Crystal record: InB2P2As (I-4m2)

InB2P2As was derived from InGa2P2As (I-4m2; itself made from GaP by substitution) by replacing Ga by B.

Method
VASP relaxed the cell in PBEsol, with PBE PAW potentials (B, P, As, In_d), a 520 eV cutoff, Gaussian smearing of 0.1 eV. A copy was also relaxed with the machine-learned potential PET-OMat-S.

Computing times, on virtual CPUs of a shared server
Method | k-points | One run
PBEsol (VASP) | 9×9×9 | 77 s on 1 CPU
PET-OMat-S | n/a | under 1 s on 1 CPU
One run is the wall time to compute the 6-atom cell from scratch, at fixed geometry with those k-points, plus any analysis of its bands, orbitals and charges, which differs between methods.

The density of states is a broadened average over interpolated bands, and can be 20% or more from the value at the Fermi level itself. The orbitals' densities at the program's own Fermi level add up to more than the PBEsol density of states. Two such values in three are over 10% too low, and some by half. The formation energy's elemental references include orthorhombic P.

Properties
Property | PBEsol | PET-OMat-S
Formation energy (eV/atom) | 0.039 | 0.033
Volume per atom (Å³) | 16.13 | 16.56
Bulk modulus (GPa) | 113 | 104
Density of states at E_F (states/eV per atom) | 0.04 | n/a
Shear modulus (GPa) | 72 | 65
Highest phonon at Γ (cm⁻¹) | 667 | 652

It has no band gap in PBEsol.

Stability
At 0 K, PBEsol finds no imaginary vibration at the zone centre. In PBEsol it is unstable against its elements.

Structure
data_InB2P2As
_symmetry_space_group_name_H-M 'I-4m2'
_symmetry_Int_Tables_number 119
_cell_length_a 3.489
_cell_length_b 3.489
_cell_length_c 15.908
_cell_angle_alpha 90
_cell_angle_beta 90
_cell_angle_gamma 90
loop_
_atom_site_label
_atom_site_fract_x
_atom_site_fract_y
_atom_site_fract_z
P1 0 0.5 0.1103
B1 0 0 0.3249
As1 0.5 0 0.25
In1 0 0 0